Crystal record: WPd2Au2 (Cm)

This crystal was derived from WPd4 (I4/m) by replacing 50% of the Pd by Au in an ordered pattern.

How was it computed?
Structure relaxed by r2SCAN in the program VASP. Relaxed separately: PBEsol (VASP), the machine-learned potential MACE-MPA-0 and LDA (GPAW).

Computing times, on virtual CPUs of a shared Intel Xeon server
Method | k-points | One run
r2SCAN (VASP) | 12×12×12 | not given
PBEsol (VASP) | 12×12×12 | not given
LDA (GPAW) | 12×12×12 | 3.6 min on 8 CPUs
rSCAN (Quantum ESPRESSO) | 12×12×12 | not given
MS-B86bl (VASP) | 12×12×12 | not given
MACE-MPA-0 | n/a | under 1 s on 1 CPU
PBEsol+DMFT (w2dynamics) | 10×10×10 | not given
One run is the wall time to compute the 5-atom cell from scratch, at fixed geometry with those k-points, plus any analysis of its bands, orbitals and charges, which differs between methods. DMFT's k-points and times are for primitive cells, which can have fewer atoms, and one run covers its bands and all the iterations of its loop.

Optical values are for the mean permittivity over polarisations, from direct transitions, broadened by 0.1 eV or more, and lack excitons, local fields and phonons. They have a k-mesh of their own (20×20×20), which can leave them a few per cent off. Free electrons have Gaussian fillings of 0.2 eV here, and an assumed damping of 0.1 eV. In tests on known metals, the reflectance of orange or red light was typically 5 points off, but up to 30 in coloured ones such as copper and gold. In tests on known crystals, the index and extinction at 193 nm were typically 0.1 off, and at times 0.6. The density of states is a broadened average over interpolated bands, and can be 20% or more from the value at the Fermi level itself.

What does the calculation predict?
Property | r2SCAN | PBEsol | MACE-MPA-0 | LDA
Formation energy (eV/atom) | 0.080 | 0.015 | 0.110 | 0.015
Volume per atom (Å³) | 15.84 | 15.46 | 16.14 | 15.24
Reflectance at 589 nm (%) | 58.4 | 60.2 | n/a | n/a
Refractive index at 589 nm | 4.74 | 5.00 | n/a | n/a
Extinction coefficient at 193 nm | 1.87 | 1.86 | n/a | n/a
Bulk modulus (GPa) | n/a | n/a | 200 | n/a
Density of states within 0.4 eV of E_F (states/eV per atom) | 0.56 | 0.58 | n/a | 0.57

It has no band gap in r2SCAN, and the states at the Fermi level are mainly W d and Pd d. Dynamical mean-field theory (PBEsol+DMFT in w2dynamics; U = 5.1 eV and J = 0.7 eV on Pd d) describes the paramagnet at 600 K. Such results depend on U and J. The paramagnet is a Fermi liquid. It has a mass enhancement of 1.0 and no large unscreened d moment.

What is known of its stability?
At 0 K, MACE-MPA-0 finds no imaginary vibration in a supercell of 40 atoms. In r2SCAN it is unstable against its elements.

Where are the atoms?
The crystal is monoclinic (Cm). Its primitive cell in POSCAR format:
WPd2Au2
1.0
-3.1818 3.1916 1.942
3.1818 -3.1916 1.942
3.1936 3.2035 -1.942
Pd Au W
2 2 1
Direct
0.2086 0.3933 0.6019
0.3921 0.79 0.1821
0.7955 0.6074 0.4029
0.6061 0.201 0.807
0.9978 0.0083 0.0061